Computed properties of Ba2La4As3N2 (I4/mmm)

The starting structure is a calculated one from the Alexandria database (agm004490721).

How was it computed?
r2SCAN: meta-GGA DFT (our DFT code), gave the structure
PBEsol: plane-wave DFT (our DFT code), relaxed for itself
PET-MAD-S 1.6: machine-learned potential, relaxed for itself

Computing times, on virtual CPUs of a shared AMD EPYC server
Method | k-points | One run
r2SCAN (our DFT code) | 6×6×6 | 57 s on 2 CPUs
r2SCAN (VASP) | 6×6×6 | not given
PBEsol (our DFT code) | 6×6×6 | 60 s on 1 CPU
r2SCAN+SOC (our DFT code) | 6×6×6 | 98 s on 4 CPUs
HSE06 (our DFT code) | 6×6×6 | 61 s on 12 CPUs
HISS (our DFT code) | 6×6×6 | 2.1 min on 12 CPUs
PET-MAD-S 1.6 | n/a | under 1 s on 1 CPU
One run is the wall time to compute the 11-atom cell from scratch, at fixed geometry with those k-points, plus any analysis of its bands, orbitals and charges, which differs between methods.

The density of states is a broadened average over interpolated bands, and can be 20% or more from the value at the Fermi level itself.

Where are the atoms?
data_Ba2La4As3N2
_symmetry_space_group_name_H-M 'I4/mmm'
_symmetry_Int_Tables_number 139
_cell_length_a 4.917
_cell_length_b 4.917
_cell_length_c 25.841
_cell_angle_alpha 90
_cell_angle_beta 90
_cell_angle_gamma 90
loop_
_atom_site_label
_atom_site_fract_x
_atom_site_fract_y
_atom_site_fract_z
N1 0 0 0.4049
As1 0 0 0
As2 0 0 0.1659
Ba1 0 0 0.3019
La1 0 0.5 0.0805

What does the calculation predict?
Property | r2SCAN | PBEsol | PET-MAD-S 1.6
Formation energy (eV/atom) | −1.480 | −1.273 | −1.532
Volume per atom (Å³) | 28.40 | 27.31 | 28.19
Bulk modulus (GPa) | n/a | 58 | 63
Density of states within 0.4 eV of E_F (states/eV per atom) | 0.25 | 0.26 | n/a
Shear modulus (GPa) | n/a | 28 | 25
Debye temperature from elasticity (K) | n/a | 239 | 226

It has no band gap in r2SCAN, and the states at the Fermi level are mainly La d. It has none in HSE06 or HISS either.

What is known of its stability?
At 0 K, PBEsol finds no imaginary vibration at the zone centre, though PET-MAD-S 1.6 finds it unstable, with imaginary vibration in a supercell of 44 atoms (down to 38i cm⁻¹).